Relaxed structures: SrCuAsF

Shear strain was applied to SrCuAsF between [100] and [001]. The strain is the decrease of the right angle between them, in hundredths of a radian. Indices refer to the conventional cell of the ordered crystal (P4/nmm). Only the atoms relaxed in the strained cells.

SrCuAsF (P4/nmm), relaxed in vdW-DF2 (VASP):
{"group": "P4/nmm", "origin": 2, "cell": {"a": 4.249, "c": 8.851}, "sites": [["As", "2c", 0.25, 0.25, 0.1566], ["Cu", "2a", 0.25, 0.75, 0], ["F", "2b", 0.25, 0.75, 0.5], ["Sr", "2c", 0.25, 0.25, 0.6592]]}

SrCuAsF (P4/nmm), relaxed in r2SCAN+rVV10 (our DFT code):
{"group": "P4/nmm", "origin": 2, "cell": {"a": 4.086, "c": 8.546}, "sites": [["As", "2c", 0.25, 0.25, 0.1522], ["Cu", "2a", 0.25, 0.75, 0], ["F", "2b", 0.25, 0.75, 0.5], ["Sr", "2c", 0.25, 0.25, 0.6629]]}

SrCuAsF (P4/nmm), relaxed in HSE06 (our DFT code):
{"group": "P4/nmm", "origin": 2, "cell": {"a": 4.131, "c": 8.606}, "sites": [["As", "2c", 0.25, 0.25, 0.1504], ["Cu", "2a", 0.25, 0.75, 0], ["F", "2b", 0.25, 0.75, 0.5], ["Sr", "2c", 0.25, 0.25, 0.6622]]}

SrCuAsF (P4/nmm), relaxed in HSEsol (our DFT code):
{"group": "P4/nmm", "origin": 2, "cell": {"a": 4.083, "c": 8.467}, "sites": [["As", "2c", 0.25, 0.25, 0.1512], ["Cu", "2a", 0.25, 0.75, 0], ["F", "2b", 0.25, 0.75, 0.5], ["Sr", "2c", 0.25, 0.25, 0.6624]]}

SrCuAsF (P4/nmm), +1.12% shear strain between [100] and [001], relaxed in r2SCAN (our DFT code):
{"group": "P2_1/m", "cell": {"a": 4.1, "b": 4.1, "c": 8.626, "beta": 90.64}, "sites": [["As", "2e", 0.2492, 0.75, 0.1509], ["Cu", "2e", 0.2537, 0.25, 0], ["F", "2e", 0.2508, 0.25, 0.5], ["Sr", "2e", 0.2509, 0.75, 0.6625]]}

SrCuAsF (P4/nmm), +1.12% shear strain between [100] and [001], relaxed in PBEsol (our DFT code):
{"group": "P2_1/m", "cell": {"a": 4.077, "b": 4.077, "c": 8.481, "beta": 90.64}, "sites": [["As", "2e", 0.2492, 0.75, 0.1525], ["Cu", "2e", 0.2538, 0.25, 0], ["F", "2e", 0.2509, 0.25, 0.5], ["Sr", "2e", 0.2507, 0.75, 0.6638]]}

SrCuAsF (P4/nmm), +1.12% shear strain between [100] and [001], relaxed in r2SCAN+rVV10 (our DFT code):
{"group": "P2_1/m", "cell": {"a": 4.086, "b": 4.086, "c": 8.545, "beta": 90.64}, "sites": [["As", "2e", 0.2494, 0.75, 0.1522], ["Cu", "2e", 0.2535, 0.25, 0], ["F", "2e", 0.2509, 0.25, 0.5], ["Sr", "2e", 0.2507, 0.75, 0.6629]]}

SrCuAsF (P4/nmm), +1.12% shear strain between [100] and [001], relaxed in HSE06 (our DFT code):
{"group": "P2_1/m", "cell": {"a": 4.131, "b": 4.13, "c": 8.606, "beta": 90.64}, "sites": [["As", "2e", 0.2493, 0.75, 0.1504], ["Cu", "2e", 0.2537, 0.25, 0], ["F", "2e", 0.2507, 0.25, 0.5], ["Sr", "2e", 0.2507, 0.75, 0.6622]]}

SrCuAsF (P4/nmm), +1.12% shear strain between [100] and [001], relaxed in HSEsol (our DFT code):
{"group": "P2_1/m", "cell": {"a": 4.083, "b": 4.083, "c": 8.467, "beta": 90.64}, "sites": [["As", "2e", 0.2489, 0.75, 0.1511], ["Cu", "2e", 0.2542, 0.25, 0], ["F", "2e", 0.2509, 0.25, 0.5], ["Sr", "2e", 0.2507, 0.75, 0.6624]]}

SrCuAsF (P4/nmm), +2.25% shear strain between [100] and [001], relaxed in r2SCAN (our DFT code):
{"group": "P2_1/m", "cell": {"a": 4.101, "b": 4.1, "c": 8.627, "beta": 91.29}, "sites": [["As", "2e", 0.249, 0.75, 0.1509], ["Cu", "2e", 0.2568, 0.25, 0], ["F", "2e", 0.2516, 0.25, 0.5], ["Sr", "2e", 0.2518, 0.75, 0.6625]]}

SrCuAsF (P4/nmm), +2.25% shear strain between [100] and [001], relaxed in PBEsol (our DFT code):
{"group": "P2_1/m", "cell": {"a": 4.077, "b": 4.077, "c": 8.481, "beta": 91.29}, "sites": [["As", "2e", 0.2488, 0.75, 0.1524], ["Cu", "2e", 0.2571, 0.25, 0], ["F", "2e", 0.2518, 0.25, 0.5], ["Sr", "2e", 0.2513, 0.75, 0.6638]]}

SrCuAsF (P4/nmm), +2.25% shear strain between [100] and [001], relaxed in r2SCAN+rVV10 (our DFT code):
{"group": "P2_1/m", "cell": {"a": 4.086, "b": 4.086, "c": 8.545, "beta": 91.29}, "sites": [["As", "2e", 0.2487, 0.75, 0.1521], ["Cu", "2e", 0.257, 0.25, 0], ["F", "2e", 0.2519, 0.25, 0.5], ["Sr", "2e", 0.2515, 0.75, 0.6629]]}

SrCuAsF (P4/nmm), +2.25% shear strain between [100] and [001], relaxed in HSE06 (our DFT code):
{"group": "P2_1/m", "cell": {"a": 4.131, "b": 4.13, "c": 8.607, "beta": 91.29}, "sites": [["As", "2e", 0.2489, 0.75, 0.1503], ["Cu", "2e", 0.2571, 0.25, 0], ["F", "2e", 0.2513, 0.25, 0.5], ["Sr", "2e", 0.2515, 0.75, 0.6622]]}

SrCuAsF (P4/nmm), +2.25% shear strain between [100] and [001], relaxed in HSEsol (our DFT code):
{"group": "P2_1/m", "cell": {"a": 4.084, "b": 4.083, "c": 8.467, "beta": 91.29}, "sites": [["As", "2e", 0.2472, 0.75, 0.1511], ["Cu", "2e", 0.2592, 0.25, 0.0001], ["F", "2e", 0.2519, 0.25, 0.5001], ["Sr", "2e", 0.2513, 0.75, 0.6624]]}

SrCuAsF (P4/nmm), +3.38% shear strain between [100] and [001], relaxed in r2SCAN (our DFT code):
{"group": "P2_1/m", "cell": {"a": 4.101, "b": 4.1, "c": 8.627, "beta": 91.94}, "sites": [["As", "2e", 0.2486, 0.75, 0.1508], ["Cu", "2e", 0.2601, 0.25, 0.0001], ["F", "2e", 0.2524, 0.25, 0.5001], ["Sr", "2e", 0.2526, 0.75, 0.6624]]}

SrCuAsF (P4/nmm), +3.38% shear strain between [100] and [001], relaxed in PBEsol (our DFT code):
{"group": "P2_1/m", "cell": {"a": 4.078, "b": 4.077, "c": 8.482, "beta": 91.94}, "sites": [["As", "2e", 0.2472, 0.75, 0.1522], ["Cu", "2e", 0.2619, 0.25, 0], ["F", "2e", 0.2527, 0.25, 0.5001], ["Sr", "2e", 0.2522, 0.75, 0.6638]]}

SrCuAsF (P4/nmm), +3.38% shear strain between [100] and [001], relaxed in vdW-DF2 (VASP):
{"group": "P2_1/m", "cell": {"a": 4.249, "b": 4.249, "c": 8.853, "beta": 91.94}, "sites": [["As", "2e", 0.2462, 0.75, 0.1564], ["Cu", "2e", 0.2626, 0.25, 0.0001], ["F", "2e", 0.2514, 0.25, 0.5], ["Sr", "2e", 0.2548, 0.75, 0.6591]]}

SrCuAsF (P4/nmm), +3.38% shear strain between [100] and [001], relaxed in r2SCAN+rVV10 (our DFT code):
{"group": "P2_1/m", "cell": {"a": 4.086, "b": 4.086, "c": 8.546, "beta": 91.94}, "sites": [["As", "2e", 0.2481, 0.75, 0.152], ["Cu", "2e", 0.2606, 0.25, 0.0001], ["F", "2e", 0.2528, 0.25, 0.5001], ["Sr", "2e", 0.2522, 0.75, 0.6629]]}

SrCuAsF (P4/nmm), +3.38% shear strain between [100] and [001], relaxed in HSE06 (our DFT code):
{"group": "P2_1/m", "cell": {"a": 4.131, "b": 4.13, "c": 8.607, "beta": 91.94}, "sites": [["As", "2e", 0.2481, 0.75, 0.1502], ["Cu", "2e", 0.2608, 0.25, 0.0001], ["F", "2e", 0.252, 0.25, 0.5001], ["Sr", "2e", 0.2523, 0.75, 0.6622]]}

SrCuAsF (P4/nmm), +3.38% shear strain between [100] and [001], relaxed in HSEsol (our DFT code):
{"group": "P2_1/m", "cell": {"a": 4.084, "b": 4.083, "c": 8.468, "beta": 91.94}, "sites": [["As", "2e", 0.2454, 0.75, 0.1509], ["Cu", "2e", 0.2642, 0.25, 0.0002], ["F", "2e", 0.2528, 0.25, 0.5001], ["Sr", "2e", 0.252, 0.75, 0.6624]]}
